Computed properties of ScZrP2 (Imma)

ScZrP2 was modelled from ScZrP2 (R-3m) by rearranging the Sc and Zr atoms into a pattern of space group Imma.

Method
We optimised the atoms and lattice with plane-wave r2SCAN in VASP, keeping the symmetry. For comparison we relaxed it with PBEsol (GPAW) and the machine-learned potential MACE-MPA-0.

Computing times, on virtual CPUs of a shared Intel Xeon server
Method | k-points | One run
r2SCAN (VASP) | 6×6×6 | not given
PBEsol (GPAW) | 6×6×6 | 52 min on 8 CPUs
MS-B86bl (VASP) | 6×6×6 | not given
MACE-MPA-0 | n/a | under 1 s on 1 CPU
One run is the wall time to compute the 16-atom cell from scratch, at fixed geometry with those k-points, plus any analysis of its bands, orbitals and charges, which differs between methods.

The formation energy's elemental references include orthorhombic P. The density of states is a broadened average over interpolated bands, and can be 20% or more from the value at the Fermi level itself.

Structure
The crystal is orthorhombic (Imma). Its primitive cell in fractional coordinates:
a, b, c = 7.488, 7.496, 7.496 Å; α, β, γ = 90.04°, 119.96°, 119.96°
P 0.4986 0.7496 0.2476
P 0.4979 0.2486 0.2472
P 0.9986 0.7496 0.2476
P 0.9983 0.249 0.2476
P 0.9986 0.249 0.7481
P 0.9989 0.7496 0.7481
P 0.4986 0.249 0.7481
P 0.4993 0.75 0.7486
Sc 0.9986 0.9993 0.9979
Sc 0.9986 0.4993 0.9979
Sc 0.4986 0.9993 0.9979
Sc 0.9986 0.9993 0.4979
Zr 0.4986 0.4993 0.9979
Zr 0.9986 0.4993 0.4979
Zr 0.4986 0.9993 0.4979
Zr 0.4986 0.4993 0.4979

Stability
At 0 K, MACE-MPA-0 finds no imaginary vibration at the zone centre.

Properties
Method | Formation energy (eV/atom) | Volume per atom (Å³) | Bulk modulus (GPa) | Density of states within 0.4 eV of E_F (states/eV per atom)
r2SCAN | −1.632 | 18.61 | n/a | 0.34
PBEsol | −1.535 | 17.94 | n/a | 0.34
MACE-MPA-0 | −1.458 | 18.34 | 111 | n/a

It has no band gap in r2SCAN, and the states at the Fermi level are mainly Zr d and Sc d.